Relaxed structures: Rb2PtH4

One point defect at a time was put into Rb2PtH4: Rb vacancy; Pt vacancy. The perfect cell has 56 atoms. Its lattice was held, and the atoms relaxed.

Rb2PtH4 (P42/mnm), relaxed in r2SCAN:
{"group": "P4_2/mnm", "cell": {"a": 5.866, "c": 8.419}, "sites": [["H", "4e", 0, 0, 0.1958], ["H", "4g", 0.1988, 0.8012, 0], ["Pt", "2a", 0, 0, 0], ["Rb", "4d", 0, 0.5, 0.25]]}

Rb2PtH4 (P42/mnm), relaxed in PBEsol:
{"group": "P4_2/mnm", "cell": {"a": 5.814, "c": 8.325}, "sites": [["H", "4e", 0, 0, 0.1984], ["H", "4g", 0.201, 0.799, 0], ["Pt", "2a", 0, 0, 0], ["Rb", "4d", 0, 0.5, 0.25]]}

Rb2PtH4 (P42/mnm), relaxed in r2SCAN+rVV10:
{"group": "P4_2/mnm", "cell": {"a": 5.812, "c": 8.29}, "sites": [["H", "4e", 0, 0, 0.1989], ["H", "4g", 0.2007, 0.7993, 0], ["Pt", "2a", 0, 0, 0], ["Rb", "4d", 0, 0.5, 0.25]]}

A neutral Rb vacancy in Rb2PtH4 (P42/mnm), 56-atom cell, spin-polarized, relaxed in r2SCAN:
{"group": "I-4", "cell": {"a": 11.733, "c": 16.838}, "sites": [["H", "8g", 0, 0.2501, 0.4721], ["H", "8g", 0.0003, 0.2493, 0.2763], ["H", "8g", 0.0029, 0.2524, 0.7732], ["H", "8g", 0.0039, 0.7401, 0.9686], ["H", "8g", 0.099, 0.8494, 0.3745], ["H", "8g", 0.0999, 0.3493, 0.3745], ["H", "8g", 0.1019, 0.8379, 0.8723], ["H", "8g", 0.1035, 0.3536, 0.8722], ["Pt", "8g", 0.0001, 0.7421, 0.8713], ["Pt", "8g", 0.0002, 0.2498, 0.3743], ["Rb", "2b", 0, 0, 0.5], ["Rb", "2c", 0, 0.5, 0.25], ["Rb", "2d", 0, 0.5, 0.75], ["Rb", "4e", 0, 0, 0.2402], ["Rb", "4f", 0, 0.5, 0.0014], ["Rb", "8g", 0.2419, 0.2446, 0.999], ["Rb", "8g", 0.2493, 0.7494, 0.25]]}

A neutral Rb vacancy in Rb2PtH4 (P42/mnm), 56-atom cell, spin-polarized, relaxed in PBEsol:
{"group": "I-4", "cell": {"a": 11.627, "c": 16.649}, "sites": [["H", "8g", 0.0003, 0.2491, 0.275], ["H", "8g", 0.0004, 0.7498, 0.4734], ["H", "8g", 0.0033, 0.2523, 0.7715], ["H", "8g", 0.0035, 0.7398, 0.9696], ["H", "8g", 0.1001, 0.8506, 0.3746], ["H", "8g", 0.1007, 0.3505, 0.3746], ["H", "8g", 0.1026, 0.8386, 0.8723], ["H", "8g", 0.1053, 0.3547, 0.8719], ["Pt", "8g", 0.0001, 0.2499, 0.3744], ["Pt", "8g", 0.0004, 0.2583, 0.8709], ["Rb", "2b", 0, 0, 0.5], ["Rb", "2c", 0, 0.5, 0.25], ["Rb", "2d", 0, 0.5, 0.75], ["Rb", "4e", 0, 0, 0.2385], ["Rb", "4f", 0, 0.5, 0], ["Rb", "8g", 0.241, 0.2432, 0.9988], ["Rb", "8g", 0.2499, 0.75, 0.7502]]}

A neutral Rb vacancy in Rb2PtH4 (P42/mnm), 56-atom cell, spin-polarized, relaxed in r2SCAN+rVV10:
{"group": "I-4", "cell": {"a": 11.623, "c": 16.58}, "sites": [["H", "8g", 0.0001, 0.7502, 0.4738], ["H", "8g", 0.0001, 0.2492, 0.2749], ["H", "8g", 0.0024, 0.2522, 0.7721], ["H", "8g", 0.003, 0.7421, 0.9707], ["H", "8g", 0.1001, 0.8508, 0.3746], ["H", "8g", 0.1006, 0.35, 0.3746], ["H", "8g", 0.1017, 0.8407, 0.8731], ["H", "8g", 0.104, 0.3545, 0.8728], ["Pt", "8g", 0, 0.2496, 0.3744], ["Pt", "8g", 0.0001, 0.2569, 0.8719], ["Rb", "2b", 0, 0, 0.5], ["Rb", "2c", 0, 0.5, 0.25], ["Rb", "2d", 0, 0.5, 0.75], ["Rb", "4e", 0, 0, 0.2407], ["Rb", "4f", 0, 0.5, 0.0013], ["Rb", "8g", 0.2427, 0.2449, 0.9991], ["Rb", "8g", 0.2494, 0.2504, 0.25]]}

A neutral Pt vacancy in Rb2PtH4 (P42/mnm), 56-atom cell, relaxed in r2SCAN (doubtful: the result may have an error that comes from the set-up or the analysis):
55
Lattice="0 11.7326 0 -11.7326 0 0 5.8663 5.8663 8.4189" pbc="T T T"
H -4.724 1.185 0.095
H -10.455 1.283 0.075
H -7.037 4.701 0.095
H -1.19 4.719 0.095
Pt -5.872 5.867 0.096
Pt -0.005 5.867 0.096
H -10.553 7.015 0.095
H -4.706 7.033 0.095
H -7.019 10.549 0.095
H -1.285 10.453 0.073
Pt -5.872 11.733 0.096
H -5.872 5.867 1.745
H -0.005 5.867 1.744
H -5.871 11.733 1.744
Rb 0.075 2.953 2.125
Rb -0.085 8.782 2.125
Rb -2.957 11.654 2.125
Rb -8.786 11.813 2.125
Rb -5.863 2.938 2.197
Rb -8.8 5.876 2.197
Rb -2.943 5.858 2.197
Rb -5.881 8.796 2.197
H -2.928 2.923 2.644
H -8.758 2.981 2.649
H -8.815 8.81 2.644
H -2.985 8.754 2.648
H -4.099 4.094 4.313
H 1.756 4.094 4.292
H -7.645 7.64 4.313
H -1.766 7.64 4.291
Pt -2.933 8.806 4.292
Pt 2.921 8.807 4.294
H -4.098 9.973 4.291
H 1.752 9.976 4.277
H -7.644 13.494 4.292
H -1.762 13.491 4.277
Pt -2.931 14.659 4.294
Pt 2.923 14.661 4.293
H -5.873 5.865 5.81
H 2.927 8.801 5.944
H -2.882 8.856 5.936
H 2.872 14.611 5.937
H -2.937 14.666 5.944
Rb 0.004 8.81 6.406
Rb -2.929 11.742 6.406
Rb 2.919 11.724 6.406
Rb -0.014 14.657 6.406
Rb 2.873 5.785 6.453
Rb -2.885 5.95 6.454
Rb -5.789 8.854 6.454
Rb -5.954 14.612 6.453
H -5.873 5.865 6.564
H -0.006 5.867 6.866
H -5.871 11.733 6.866
H -0.005 11.733 6.866

A neutral Pt vacancy in Rb2PtH4 (P42/mnm), 56-atom cell, relaxed in PBEsol (doubtful: the result may have an error that comes from the set-up or the analysis):
55
Lattice="0 11.6274 0 -11.6274 0 0 5.8137 5.8137 8.3246" pbc="T T T"
H -10.386 1.248 0.068
H -4.671 1.189 0.088
H -6.986 4.647 0.085
H -1.193 4.665 0.087
Pt -5.818 5.815 0.086
Pt -0.005 5.814 0.088
H -10.445 6.963 0.088
H -4.65 6.983 0.086
H -6.968 10.441 0.087
H -1.251 10.382 0.069
Pt -5.819 11.628 0.088
H -5.819 5.815 1.738
H -0.005 5.813 1.739
H -5.82 11.628 1.739
Rb 0.074 2.927 2.091
Rb -0.085 8.7 2.092
Rb -2.933 11.548 2.092
Rb -8.706 11.707 2.091
Rb -5.81 2.914 2.17
Rb -8.719 5.823 2.17
Rb -2.919 5.803 2.17
Rb -5.83 8.714 2.17
H -8.683 2.95 2.589
H -2.908 2.9 2.59
H -8.733 8.725 2.59
H -2.958 8.675 2.588
H 1.725 4.067 4.236
H -1.735 7.562 4.236
Pt -2.904 8.73 4.236
Pt 2.899 8.723 4.244
H -4.071 9.899 4.236
H 1.729 9.894 4.223
H -7.566 13.358 4.236
H -1.739 13.363 4.223
Pt -2.91 14.532 4.244
Pt 2.894 14.527 4.237
H -4.08 4.074 4.267
H -7.559 7.553 4.267
H -5.82 5.814 5.889
H 2.906 8.719 5.896
H -2.851 8.782 5.884
H -2.914 14.539 5.896
H 2.845 14.478 5.885
Rb 0.009 8.731 6.326
Rb -2.902 11.643 6.326
Rb 2.893 11.615 6.326
Rb -0.018 14.526 6.326
Rb 2.853 5.726 6.378
Rb -2.863 5.904 6.376
Rb -5.729 8.77 6.376
Rb -5.907 14.486 6.378
H -5.82 5.814 6.667
H -0.005 5.815 6.761
H -5.818 11.628 6.761
H -0.004 11.629 6.759

A neutral Pt vacancy in Rb2PtH4 (P42/mnm), 56-atom cell, relaxed in r2SCAN+rVV10 (doubtful: the result may have an error that comes from the set-up or the analysis):
55
Lattice="0 11.6234 0 -11.6234 0 0 5.8117 5.8117 8.2899" pbc="T T T"
H -4.665 1.182 0.097
H -10.378 1.251 0.066
H -6.983 4.646 0.098
H -1.186 4.661 0.097
Pt -5.817 5.813 0.099
Pt -0.005 5.812 0.098
H -10.447 6.964 0.097
H -4.65 6.979 0.098
H -6.969 10.443 0.097
H -1.257 10.372 0.066
Pt -5.817 11.624 0.098
H -5.817 5.813 1.749
H -0.005 5.812 1.746
H -5.817 11.624 1.746
Rb 0.064 2.91 2.094
Rb -0.074 8.715 2.094
Rb -2.914 11.555 2.094
Rb -8.72 11.693 2.094
Rb -5.81 2.908 2.166
Rb -8.721 5.819 2.166
Rb -2.912 5.806 2.166
Rb -5.823 8.717 2.166
H -8.684 2.945 2.581
H -2.9 2.896 2.581
H -8.733 8.729 2.581
H -2.95 8.68 2.581
H -4.071 4.066 4.249
H 1.726 4.065 4.226
H -7.563 7.559 4.249
H -1.737 7.559 4.226
Pt -2.904 8.725 4.226
Pt 2.893 8.726 4.231
H -4.07 9.893 4.226
H 1.724 9.895 4.215
H -7.564 13.356 4.226
H -1.735 13.353 4.215
Pt -2.904 14.522 4.231
Pt 2.894 14.523 4.226
H -5.816 5.813 5.674
H 2.9 8.719 5.881
H -2.861 8.768 5.871
H -2.91 14.529 5.881
H 2.851 14.48 5.871
Rb 0.001 8.725 6.312
Rb -2.905 11.63 6.312
Rb 2.894 11.618 6.312
Rb -0.011 14.524 6.312
Rb 2.856 5.74 6.351
H -5.817 5.813 6.43
Rb -2.866 5.885 6.35
Rb -5.744 8.763 6.35
Rb -5.889 14.485 6.351
H -0.005 5.812 6.738
H -5.817 11.624 6.738
H -0.005 11.624 6.74
